Computed properties of TiNiGe2Si2 (F222)

The starting structure is that of TiSi2 (Fddd), with 1/2 of the Si replaced by Ge and 1/2 of the Ti replaced by Ni in one ordered arrangement.

How was it computed?
PBE: plane-wave DFT (GPAW), gave the structure
SevenNet-0: machine-learned potential, relaxed for itself

Computing times, on virtual CPUs of a shared server
Method | k-points | One run
PBE (GPAW) | 10×10×10 | 3.1 min on 8 CPUs
r2SCAN (VASP) | 10×10×10 | not given
SevenNet-0 | n/a | under 1 s on 1 CPU
One run is the wall time to compute the 6-atom cell from scratch, at fixed geometry with those k-points, plus any analysis of its bands, orbitals and charges, which differs between methods.

A machine-learned potential finds that this structure, once disturbed, distorts and gains at least 34 meV per atom. The density of states is a broadened average over interpolated bands, and can be 20% or more from the value at the Fermi level itself. The properties listed below are for a state with no moment on Ni.

Where are the atoms?
The crystal is orthorhombic (F222). Its primitive cell in JSON:
{"lattice_angstrom": [[0.0, 4.0559, 4.4245], [2.4373, 0.0, 4.4245], [2.4373, 4.0559, 0.0]], "species": ["Si", "Si", "Ti", "Ni", "Ge", "Ge"], "fractional": [[0.0813, 0.4187, 0.0813], [0.4187, 0.0813, 0.4187], [0.75, 0.75, 0.75], [0.5, 0.5, 0.5], [0.8281, 0.1719, 0.8281], [0.1719, 0.8281, 0.1719]]}

What does the calculation predict?
Formation energy (eV/atom): PBE gives −0.107, SevenNet-0 gives −0.187
Volume per atom (Å³): PBE gives 14.58, SevenNet-0 gives 14.50
Density of states at E_F (states/eV per atom): PBE gives 0.61

It has no band gap in PBE, and the states at the Fermi level are mainly Ni d and Ti d.

What is known of its stability?
At 0 K, SevenNet-0 finds it unstable, with imaginary vibration at the zone centre (down to 33i cm⁻¹).